Relaxed structures: ZrS3

In ZrS3, one Zr atom in 8 was replaced by Ca, Cd or Pb. All runs used one cell of 32 atoms, in which the atoms and the lattice relaxed.

Ca substituting for Zr in ZrS3 (P21/m), 1 in 8, spin-polarized, relaxed in r2SCAN+D3(BJ):
32
Lattice="-5.1668 7.3679 0.0599 -5.1668 -7.3679 0.0599 3.8751 0 8.9147" pbc="T T T"
S -3.593 -2.42 1.345
S -8.76 0.578 1.405
S -0.427 0.646 1.428
S -5.594 -2.488 1.488
S -5.597 0.969 1.645
S -3.546 0.981 1.588
S -3.546 4.545 1.588
S -5.597 4.557 1.645
Ca -4.514 -4.605 3.165
Zr 0.628 -0.973 3.165
Zr -4.539 -0.869 3.225
Zr -4.534 2.763 3.237
S -1.882 -4.605 4.048
S -1.951 -0.925 4.039
S -1.989 2.763 4.033
S -7.117 -0.917 4.099
S 0.659 0.806 4.991
S -4.507 -2.648 5.051
S -4.511 0.938 5.075
S -4.511 4.588 5.075
Zr -1.939 -2.766 5.894
Zr -1.907 0.932 5.881
Zr -1.907 4.594 5.881
Zr -7.106 0.924 5.954
S -2.972 -4.605 7.445
S -5.989 -0.935 7.431
S -0.823 -0.907 7.371
S -0.854 2.763 7.42
S -0.905 -4.605 7.465
S -2.877 -0.925 7.535
S 2.29 -0.917 7.475
S -2.919 2.763 7.467

Ca substituting for Zr in ZrS3 (P21/m), 1 in 8, spin-polarized, relaxed in rVV10 (doubtful: this method may have relaxed the cell to another structure than the given one):
32
Lattice="-5.2057 7.4413 -0.2418 -5.2057 -7.4413 -0.2418 4.429 0 9.2674" pbc="T T T"
S -8.337 0.642 0.983
S -5.176 -2.493 1.153
S -3.131 -2.502 1.225
S -5.21 0.99 1.336
S -5.21 4.591 1.336
S 0.03 0.633 1.394
S -3.127 0.988 1.412
S -3.127 4.593 1.412
Ca -4.225 -4.651 2.936
Zr -4.23 -0.889 2.998
Zr -4.235 2.79 3.024
Zr -4.23 6.47 2.998
S -6.875 -0.929 3.743
S -1.621 -4.651 4.001
S -1.669 -0.931 3.985
S -1.719 2.79 3.985
S -4.314 -2.677 4.851
S -4.318 0.945 4.874
S -4.318 4.636 4.874
S 0.891 0.816 5.093
Zr -1.775 -6.505 5.858
Zr -1.775 -2.797 5.858
Zr -1.736 0.94 5.854
Zr -1.736 4.641 5.854
S -5.985 -0.932 7.235
S -2.889 -4.651 7.388
S -2.87 -0.918 7.4
S -2.835 2.79 7.418
S -0.792 -4.651 7.489
S -0.779 -0.928 7.477
S -0.735 2.79 7.452
S 2.336 -0.943 7.642

Cd substituting for Zr in ZrS3 (P21/m), 1 in 8, relaxed in r2SCAN+D3(BJ):
32
Lattice="-5.1643 7.3271 0.0532 -5.1643 -7.3271 0.0532 3.8895 0 8.951" pbc="T T T"
S -3.444 -2.228 1.214
S -8.609 0.397 1.267
S -5.309 -2.836 1.604
S -5.556 0.903 1.602
S -3.496 1.017 1.618
S -0.145 1.004 1.551
S -3.496 4.478 1.618
S -5.556 4.593 1.602
Zr 0.674 -0.943 3.114
Zr -4.49 -0.889 3.167
Zr -4.586 2.748 3.226
Cd -4.672 -4.579 3.473
S -1.97 -4.579 3.995
S -1.939 -0.891 4.025
S -7.104 -0.94 4.078
S -2.083 2.748 4.107
S -4.525 -2.631 5.109
S 0.639 0.799 5.056
S -4.547 0.904 5.056
S -4.547 4.591 5.056
Zr -1.95 -2.753 5.879
Zr -7.114 0.921 5.932
Zr -1.973 0.92 5.92
Zr -1.973 4.575 5.92
S -0.889 -4.579 7.416
S -0.862 -0.908 7.397
S -0.897 2.748 7.438
S -2.954 -4.579 7.466
S -2.916 -0.957 7.538
S -6.026 -0.924 7.45
S 2.248 -0.875 7.485
S -2.961 2.748 7.539

Cd substituting for Zr in ZrS3 (P21/m), 1 in 8, relaxed in rVV10:
32
Lattice="-5.2074 7.423 0.0677 -5.2074 -7.423 0.0677 3.8973 0 9.0006" pbc="T T T"
S -3.488 -2.229 1.197
S -8.695 0.373 1.265
S -0.174 0.995 1.529
S -5.381 -2.851 1.597
S -5.637 0.925 1.622
S -3.542 1.042 1.619
S -3.542 4.525 1.619
S -5.637 4.642 1.622
Zr 0.661 -0.961 3.119
Zr -4.546 -0.895 3.187
Zr -4.64 2.784 3.256
Cd -4.724 -4.639 3.49
S -2 -4.639 4.036
S -7.181 -0.953 4.128
S -1.974 -0.903 4.06
S -2.114 2.784 4.149
S 0.633 0.799 5.088
S -4.598 0.917 5.105
S -4.598 4.651 5.105
S -4.575 -2.655 5.155
Zr -1.978 -2.789 5.938
Zr -7.185 0.933 6.006
Zr -2.001 0.935 5.978
Zr -2.001 4.632 5.978
S -0.852 -0.915 7.444
S -2.996 -4.639 7.543
S -0.898 -4.639 7.488
S -6.059 -0.941 7.512
S -0.901 2.784 7.504
S -2.934 -0.973 7.641
S 2.274 -0.883 7.573
S -2.998 2.784 7.623

Pb substituting for Zr in ZrS3 (P21/m), 1 in 8, spin-polarized, relaxed in r2SCAN+D3(BJ):
32
Lattice="-5.1197 7.4396 -0.6855 -5.1197 -7.4396 -0.6855 5.1306 0 9.8632" pbc="T T T"
S -7.504 0.413 0.386
S -4.351 -7.068 0.712
S -4.351 -2.231 0.712
S -4.44 1.035 1.049
S -4.44 4.544 1.049
S -2.384 -2.273 1.071
S -2.413 1.03 1.353
S -2.413 4.55 1.353
Pb -3.688 -4.65 2.666
Zr -3.656 -0.839 2.778
Zr -3.669 2.79 2.83
Zr -3.656 6.418 2.778
S -6.329 -0.937 3.293
S -1.153 -4.65 4.007
S -1.209 -0.923 3.978
S -1.317 2.79 4.032
S -3.909 -2.686 4.568
S -3.913 0.944 4.635
S -3.913 4.635 4.635
S 1.211 0.826 5.253
Zr -1.467 -6.5 5.801
Zr -1.467 -2.799 5.801
Zr -1.461 0.926 5.828
Zr -1.461 4.654 5.828
S -2.723 -0.961 7.145
S -2.712 -4.65 7.189
S -2.671 2.79 7.275
S -0.671 -4.65 7.504
S -0.695 -0.94 7.526
S -0.615 2.79 7.484
S -0.695 6.52 7.526
S 2.397 -0.899 7.83
